Orthorhombic NaCuH2O2 from first principles

This crystal was modelled from NaAgH2S2 (Pma2; itself made from NaOH by substitution) by replacing Ag by Cu, then replacing S by O.

We optimised the atoms and lattice with plane-wave PBE in GPAW, keeping the symmetry. We then ran the hybrid HSE06 (VASP) on the result. For comparison we relaxed it with r2SCAN (VASP) and PBE+D3(BJ) (VASP).

Computing times, on virtual CPUs of a shared server
Method | k-points | One run
PBE (GPAW) | 4×6×4 | 2.9 min on 2 CPUs
PBE+D3(BJ) (VASP) | 4×6×4 | not given
r2SCAN (VASP) | 4×6×4 | not given
HSE06 (VASP) | 2×3×2 | not given
One run is the wall time to compute the 12-atom cell from scratch, at fixed geometry with those k-points, plus any analysis of its bands, orbitals and charges, which differs between methods.

The cell's proportions changed by 46% as it relaxed. A machine-learned potential finds that this structure, once disturbed, distorts and gains at least 116 meV per atom.

The crystal is orthorhombic (Pccm). Its primitive cell in POSCAR format:
NaCuH2O2
1.0
0 6.2656 0
3.2293 0 0
0 0 -5.8176
H Na O Cu
4 2 4 2
Direct
0.75 0.9947 0.247
0.25 0.9947 0.5864
0.25 0.0053 0.247
0.75 0.0053 0.5864
0 0 0.9167
0.5 0 0.9167
0.75 0.2789 0.1852
0.25 0.2789 0.6481
0.25 0.7211 0.1852
0.75 0.7211 0.6481
0.5 0.5 0.4167
0 0.5 0.4167

Na has 4 H at 2.48 and 4 O at 2.39 Å; Cu has 4 O at 2.19 Å.

Method | Band gap (eV) | Formation energy (eV/atom) | Volume per atom (Å³)
PBE | 0.04 | −0.844 | 9.81
HSE06 | 1.79 | n/a | n/a
r2SCAN | 0.48 | n/a | 8.95
PBE+D3(BJ) | 0.17 | −0.900 | 8.98

The PBE gap is so narrow that the bands may be crossed or inverted. The machine-learned potential MACE-MPA-0 has no result, as it relaxes the parent to another structure.